Relaxed structures: Co2Ru4Ni6Cu3

A uniaxial stress strained Co2Ru4Ni6Cu3 along [010]. Positive strain is tensile. Indices refer to the conventional cell of the ordered crystal (C2/m). On the hexagonal axes of the simpler crystal in which Ru and Co aren't told apart, [010] is of the type <11-20>. The atoms and the rest of the lattice relaxed, so that the only stress is the imposed one.

Co2Ru4Ni6Cu3 (C2/m), spin-polarized, relaxed in HSE12 (doubtful):
{"group": "C2/m", "cell": {"a": 4.557, "b": 7.847, "c": 10.56, "beta": 90.21}, "sites": [["Co", "4i", 0.1584, 0.5, 0.6085], ["Cu", "2a", 0, 0, 0], ["Cu", "4g", 0, 0.3333, 0], ["Ni", "4i", 0.1747, 0.5, 0.1951], ["Ni", "8j", 0.1658, 0.1647, 0.1977], ["Ru", "8j", 0.1693, 0.1626, 0.5997]]}

Co2Ru4Ni6Cu3 (C2/m), -0.75% uniaxial strain along [010], spin-polarized, relaxed in PBEsol:
{"group": "C2/m", "cell": {"a": 4.432, "b": 7.61, "c": 10.158, "beta": 90.32}, "sites": [["Co", "4i", 0.1635, 0, 0.4005], ["Cu", "2b", 0, 0.5, 0], ["Cu", "4g", 0, 0.1678, 0], ["Ni", "4i", 0.1621, 0, 0.802], ["Ni", "8j", 0.1696, 0.3354, 0.8012], ["Ru", "8j", 0.1687, 0.3356, 0.3981]]}

Co2Ru4Ni6Cu3 (C2/m), -0.75% uniaxial strain along [010], spin-polarized, relaxed in HSE06 (doubtful):
{"group": "C2/m", "cell": {"a": 4.549, "b": 7.655, "c": 10.556, "beta": 91.52}, "sites": [["Co", "4i", 0.1623, 0, 0.3893], ["Cu", "2b", 0, 0.5, 0], ["Cu", "4g", 0, 0.1675, 0], ["Ni", "4i", 0.1621, 0, 0.8023], ["Ni", "8j", 0.1688, 0.336, 0.8008], ["Ru", "8j", 0.1674, 0.3368, 0.4033]]}

Co2Ru4Ni6Cu3 (C2/m), -0.75% uniaxial strain along [010], spin-polarized, relaxed in HSE12 (doubtful):
{"group": "C2/m", "cell": {"a": 4.583, "b": 7.775, "c": 10.574, "beta": 90.3}, "sites": [["Co", "4i", 0.1546, 0, 0.3906], ["Cu", "2b", 0, 0.5, 0], ["Cu", "4g", 0, 0.1664, 0], ["Ni", "4i", 0.1757, 0, 0.8046], ["Ni", "8j", 0.1666, 0.3345, 0.8024], ["Ru", "8j", 0.1653, 0.338, 0.4014]]}

Co2Ru4Ni6Cu3 (C2/m), -1.5% uniaxial strain along [010], spin-polarized, relaxed in PBEsol:
{"group": "C2/m", "cell": {"a": 4.445, "b": 7.552, "c": 10.176, "beta": 90.5}, "sites": [["Co", "4i", 0.1624, 0, 0.4005], ["Cu", "2b", 0, 0.5, 0], ["Cu", "4g", 0, 0.1677, 0], ["Ni", "4i", 0.1632, 0, 0.8019], ["Ni", "8j", 0.1706, 0.3353, 0.8013], ["Ru", "8j", 0.1671, 0.3352, 0.3981]]}

Co2Ru4Ni6Cu3 (C2/m), -1.5% uniaxial strain along [010], spin-polarized, relaxed in HSE06 (doubtful):
{"group": "C2/m", "cell": {"a": 4.575, "b": 7.597, "c": 10.57, "beta": 91.2}, "sites": [["Co", "4i", 0.1563, 0, 0.3925], ["Cu", "2b", 0, 0.5, 0], ["Cu", "4g", 0, 0.167, 0], ["Ni", "4i", 0.1699, 0, 0.8026], ["Ni", "8j", 0.1666, 0.3351, 0.8012], ["Ru", "8j", 0.163, 0.3375, 0.4024]]}

Co2Ru4Ni6Cu3 (C2/m), -1.5% uniaxial strain along [010], spin-polarized, relaxed in HSE12 (doubtful):
{"group": "C2/m", "cell": {"a": 4.601, "b": 7.716, "c": 10.585, "beta": 90.58}, "sites": [["Co", "4i", 0.1528, 0, 0.3904], ["Cu", "2b", 0, 0.5, 0], ["Cu", "4g", 0, 0.1664, 0], ["Ni", "4i", 0.1763, 0, 0.8045], ["Ni", "8j", 0.1675, 0.3344, 0.8022], ["Ru", "8j", 0.1634, 0.3383, 0.4017]]}

Co2Ru4Ni6Cu3 (C2/m), -2.25% uniaxial strain along [010], spin-polarized, relaxed in PBEsol:
{"group": "C2/m", "cell": {"a": 4.457, "b": 7.495, "c": 10.193, "beta": 90.67}, "sites": [["Co", "4i", 0.1612, 0, 0.4006], ["Cu", "2b", 0, 0.5, 0], ["Cu", "4g", 0, 0.1675, 0], ["Ni", "4i", 0.1642, 0, 0.8018], ["Ni", "8j", 0.1716, 0.3353, 0.8015], ["Ru", "8j", 0.1656, 0.3348, 0.398]]}

Co2Ru4Ni6Cu3 (C2/m), -2.25% uniaxial strain along [010], spin-polarized, relaxed in HSE06 (doubtful):
{"group": "C2/m", "cell": {"a": 4.589, "b": 7.539, "c": 10.59, "beta": 91.44}, "sites": [["Co", "4i", 0.1545, 0, 0.3919], ["Cu", "2b", 0, 0.5, 0], ["Cu", "4g", 0, 0.1669, 0], ["Ni", "4i", 0.1708, 0, 0.8025], ["Ni", "8j", 0.1675, 0.335, 0.8013], ["Ru", "8j", 0.1614, 0.3374, 0.4025]]}

Co2Ru4Ni6Cu3 (C2/m), -2.25% uniaxial strain along [010], spin-polarized, relaxed in HSE12 (doubtful):
{"group": "C2/m", "cell": {"a": 4.618, "b": 7.657, "c": 10.602, "beta": 90.9}, "sites": [["Co", "4i", 0.1511, 0, 0.3901], ["Cu", "2b", 0, 0.5, 0], ["Cu", "4g", 0, 0.1664, 0], ["Ni", "4i", 0.1771, 0, 0.8045], ["Ni", "8j", 0.1683, 0.3341, 0.8022], ["Ru", "8j", 0.1617, 0.3385, 0.402]]}

Co2Ru4Ni6Cu3 (C2/m), -2.25% uniaxial strain along [010], other dimensions held, spin-polarized, relaxed in PBEsol:
{"group": "C2/m", "cell": {"a": 4.42, "b": 7.495, "c": 10.139, "beta": 90.14}, "sites": [["Co", "4i", 0.1625, 0, 0.4006], ["Cu", "2b", 0, 0.5, 0], ["Cu", "4g", 0, 0.1677, 0], ["Ni", "4i", 0.1626, 0, 0.8024], ["Ni", "8j", 0.17, 0.3354, 0.8017], ["Ru", "8j", 0.1674, 0.3351, 0.3977]]}

Co2Ru4Ni6Cu3 (C2/m), -2.25% uniaxial strain along [010], other dimensions held, spin-polarized, relaxed in HSE06 (doubtful):
{"group": "C2/m", "cell": {"a": 4.531, "b": 7.539, "c": 10.543, "beta": 91.19}, "sites": [["Co", "4i", 0.1619, 0, 0.3891], ["Cu", "2b", 0, 0.5, 0], ["Cu", "4g", 0, 0.1674, 0], ["Ni", "4i", 0.1607, 0, 0.8027], ["Ni", "8j", 0.1683, 0.336, 0.8014], ["Ru", "8j", 0.1668, 0.3364, 0.4029]]}
